Relaxed structures: SrHfO3

In SrHfO3, a fraction x of the Hf atoms was replaced by Zr. Every composition used one cell of 10 atoms with 2 of these sites, and the atoms and the lattice relaxed.

SrHfO3 (I4/mcm), relaxed in mBEEF (VASP):
{"group": "I4/mcm", "cell": {"a": 5.741, "c": 8.253}, "sites": [["Hf", "4c", 0, 0, 0], ["O", "4a", 0, 0, 0.25], ["O", "8h", 0.2018, 0.2982, 0.5], ["Sr", "4b", 0, 0.5, 0.25]]}

Sr2HfZrO6 (I4/m), unstable to distortion according to a learned potential, relaxed in r2SCAN (our DFT code):
{"group": "I4/m", "cell": {"a": 5.757, "c": 8.326}, "sites": [["Hf", "2b", 0, 0, 0.5], ["O", "4e", 0, 0, 0.2509], ["O", "8h", 0.193, 0.3051, 0.5], ["Sr", "4d", 0, 0.5, 0.25], ["Zr", "2a", 0, 0, 0]]}

Sr2HfZrO6 (I4/m), unstable to distortion according to a learned potential, relaxed in mBEEF (VASP):
{"group": "I4/m", "cell": {"a": 5.767, "c": 8.305}, "sites": [["Hf", "2b", 0, 0, 0.5], ["O", "4e", 0, 0, 0.2515], ["O", "8h", 0.197, 0.2998, 0.5], ["Sr", "4d", 0, 0.5, 0.25], ["Zr", "2a", 0, 0, 0]]}

Sr2HfZrO6 (I4/m), unstable to distortion according to a learned potential, relaxed in r2SCAN+D3(BJ)-ATM (our DFT code):
{"group": "I4/m", "cell": {"a": 5.743, "c": 8.314}, "sites": [["Hf", "2b", 0, 0, 0.5], ["O", "4e", 0, 0, 0.2509], ["O", "8h", 0.1923, 0.3059, 0.5], ["Sr", "4d", 0, 0.5, 0.25], ["Zr", "2a", 0, 0, 0]]}

SrZrO3 (I4/mcm), unstable to distortion according to a learned potential, relaxed in mBEEF (VASP):
{"group": "I4/mcm", "cell": {"a": 5.793, "c": 8.355}, "sites": [["O", "4a", 0, 0, 0.25], ["O", "8h", 0.1954, 0.3046, 0.5], ["Sr", "4b", 0, 0.5, 0.25], ["Zr", "4c", 0, 0, 0]]}
